Relaxed structures: Eu2CdZn

Hydrostatic pressure was applied to Eu2CdZn. The atoms and the lattice relaxed at each pressure.

Eu2CdZn (P4/mmm), spin-polarized, relaxed in PBEsol (VASP):
{"group": "P4/mmm", "cell": {"a": 3.71, "c": 7.56}, "sites": [["Cd", "1d", 0.5, 0.5, 0.5], ["Eu", "2g", 0, 0, 0.2348], ["Zn", "1c", 0.5, 0.5, 0]]}

Eu2CdZn (P4/mmm), at 1 GPa, spin-polarized, relaxed in PBEsol (VASP):
{"group": "P4/mmm", "cell": {"a": 3.68, "c": 7.507}, "sites": [["Cd", "1d", 0.5, 0.5, 0.5], ["Eu", "2g", 0, 0, 0.2345], ["Zn", "1c", 0.5, 0.5, 0]]}

Eu2CdZn (P4/mmm), at 2 GPa, spin-polarized, relaxed in PBEsol (VASP):
{"group": "P4/mmm", "cell": {"a": 3.652, "c": 7.457}, "sites": [["Cd", "1d", 0.5, 0.5, 0.5], ["Eu", "2g", 0, 0, 0.2342], ["Zn", "1c", 0.5, 0.5, 0]]}

Eu2CdZn (P4/mmm), at 3 GPa, spin-polarized, relaxed in PBEsol (VASP):
{"group": "P4/mmm", "cell": {"a": 3.627, "c": 7.415}, "sites": [["Cd", "1d", 0.5, 0.5, 0.5], ["Eu", "2g", 0, 0, 0.234], ["Zn", "1c", 0.5, 0.5, 0]]}
